Crystal record: TlAgNiF4 (I4mm)

TlAgNiF4 was built from KNaNiF4 (I4mm; itself made from K2NiF4 by substitution) by replacing K by Tl, then replacing Na by Ag.

How was it computed?
VASP relaxed the cell in PBEsol, with PBE PAW potentials (F, Ni, Ag, Tl_d), a 520 eV cutoff, Gaussian smearing of 0.02 eV. That geometry also served for local-orbital LDA+U (SIESTA; U = 5 eV on Ni 3d). A copy was also relaxed with the machine-learned potential PET-OMat-S.

Computing times, on virtual CPUs of a shared server
Method | k-points | One run
PBEsol (VASP) | 6×6×6 | not given
LDA+U (SIESTA) | 6×6×6 | 85 s on 4 CPUs
r2SCAN (VASP) | 6×6×6 | not given
PET-OMat-S | n/a | under 1 s on 1 CPU
One run is the wall time to compute the 7-atom cell from scratch, at fixed geometry with those k-points, plus any analysis of its bands, orbitals and charges, which differs between methods.

A machine-learned potential finds that this structure, once disturbed, distorts and gains at least 28 meV per atom. Spin-orbit coupling is left out of the properties listed below, though the crystal holds Tl. The spins were started parallel, and another order may lie lower.

Where are the atoms?
Tetragonal, I4mm (No. 107), with a = 3.979 Å, c = 12.752 Å
F 4b (0, 1/2, 0.4901), 2a (0, 0, 0.8481), 2a (0, 0, 0.1615)
Ag 2a (0, 0, 0.3540)
Tl 2a (0, 0, 0.6544)
Ni 2a (0, 0, 0.0018)

Ni has 6 F at 1.96 to 2.04 Å.

What does the calculation predict?
Band gap (eV): PBEsol gives 0.53, LDA+U gives 2.07
Formation energy (eV/atom): PBEsol gives −1.403
Spin moment per atom (μB): PBEsol gives 0.29, LDA+U gives 0.29
Volume per atom (Å³): PBEsol gives 14.42, PET-OMat-S gives 15.53
Harmonic-mean electron mass (m_e): LDA+U gives 0.678
Harmonic-mean hole mass (m_e): PBEsol gives 1.34, LDA+U gives 1.33

In PBEsol the valence edge is mainly Ni d; the conduction edge is mainly Ni d.

What is known of its stability?
At 0 K, PET-OMat-S finds it unstable, with imaginary vibration at the zone centre (down to 33i cm⁻¹).